Relaxed structures: MnN2Se2

Biaxial strain was applied to MnN2Se2 in the (0001) plane. Positive strain is tensile. Indices refer to the conventional cell of the ordered crystal (P-3m1). The atoms and the rest of the lattice relaxed, so that the only stress is the imposed one.

MnN2Se2 (P-3m1), -3% biaxial strain in the (0001) plane, spin-polarized, relaxed in r2SCAN+rVV10 (VASP):
{"group": "P-3m1", "cell": {"a": 3.426, "c": 10.041}, "sites": [["Mn", "1a", 0, 0, 0], ["N", "2c", 0, 0, 0.4448], ["Se", "2d", "1/3", "2/3", 0.1449]]}

MnN2Se2 (P-3m1), -3% biaxial strain in the (0001) plane, spin-polarized, relaxed in rev-vdW-DF2 (VASP):
{"group": "P-3m1", "cell": {"a": 3.318, "c": 10.278}, "sites": [["Mn", "1a", 0, 0, 0], ["N", "2c", 0, 0, 0.4459], ["Se", "2d", "1/3", "2/3", 0.1462]]}

MnN2Se2 (P-3m1), -1.5% biaxial strain in the (0001) plane, spin-polarized, relaxed in r2SCAN+rVV10 (VASP):
{"group": "P-3m1", "cell": {"a": 3.479, "c": 9.968}, "sites": [["Mn", "1a", 0, 0, 0], ["N", "2c", 0, 0, 0.4444], ["Se", "2d", "1/3", "2/3", 0.1435]]}

MnN2Se2 (P-3m1), -1.5% biaxial strain in the (0001) plane, spin-polarized, relaxed in rev-vdW-DF2 (VASP):
{"group": "P-3m1", "cell": {"a": 3.37, "c": 10.208}, "sites": [["Mn", "1a", 0, 0, 0], ["N", "2c", 0, 0, 0.4455], ["Se", "2d", "1/3", "2/3", 0.1448]]}

MnN2Se2 (P-3m1), +1.5% biaxial strain in the (0001) plane, spin-polarized, relaxed in r2SCAN+rVV10 (VASP):
{"group": "P-3m1", "cell": {"a": 3.584, "c": 9.845}, "sites": [["Mn", "1a", 0, 0, 0], ["N", "2c", 0, 0, 0.4437], ["Se", "2d", "1/3", "2/3", 0.1402]]}

MnN2Se2 (P-3m1), +1.5% biaxial strain in the (0001) plane, spin-polarized, relaxed in rev-vdW-DF2 (VASP):
{"group": "P-3m1", "cell": {"a": 3.472, "c": 10.079}, "sites": [["Mn", "1a", 0, 0, 0], ["N", "2c", 0, 0, 0.4448], ["Se", "2d", "1/3", "2/3", 0.1421]]}

MnN2Se2 (P-3m1), +3% biaxial strain in the (0001) plane, spin-polarized, relaxed in r2SCAN+rVV10 (VASP):
{"group": "P-3m1", "cell": {"a": 3.637, "c": 9.728}, "sites": [["Mn", "1a", 0, 0, 0], ["N", "2c", 0, 0, 0.443], ["Se", "2d", "1/3", "2/3", 0.1396]]}

MnN2Se2 (P-3m1), +3% biaxial strain in the (0001) plane, spin-polarized, relaxed in rev-vdW-DF2 (VASP):
{"group": "P-3m1", "cell": {"a": 3.524, "c": 9.997}, "sites": [["Mn", "1a", 0, 0, 0], ["N", "2c", 0, 0, 0.4444], ["Se", "2d", "1/3", "2/3", 0.8592]]}

MnN2Se2 (P-3m1), +3% biaxial strain in the (0001) plane, other dimensions held, spin-polarized, relaxed in r2SCAN+rVV10 (VASP):
{"group": "P-3m1", "cell": {"a": 3.637, "c": 9.913}, "sites": [["Mn", "1a", 0, 0, 0], ["N", "2c", 0, 0, 0.4441], ["Se", "2d", "1/3", "2/3", 0.1372]]}

MnN2Se2 (P-3m1), +3% biaxial strain in the (0001) plane, other dimensions held, spin-polarized, relaxed in rev-vdW-DF2 (VASP):
{"group": "P-3m1", "cell": {"a": 3.524, "c": 10.14}, "sites": [["Mn", "1a", 0, 0, 0], ["N", "2c", 0, 0, 0.4452], ["Se", "2d", "1/3", "2/3", 0.861]]}
